Relaxed structures: WVS3Se

In WVS3Se, every V atom was replaced by Ti, Nb or Ta. Each began in the structure of WVS3Se, and the atoms and the lattice relaxed within its symmetry.

WNbS3Se (P3m1), held on the lattice of WVS3Se, relaxed in PBE+D3(BJ):
{"group": "P3m1", "cell": {"a": 3.176, "c": 12.103}, "sites": [["Nb", "1a", 0, 0, 0.7409], ["S", "1a", 0, 0, 0.1244], ["S", "1a", 0, 0, 0.3826], ["S", "1b", "1/3", "2/3", 0.6098], ["Se", "1b", "1/3", "2/3", 0.8887], ["W", "1b", "1/3", "2/3", 0.2536]]}
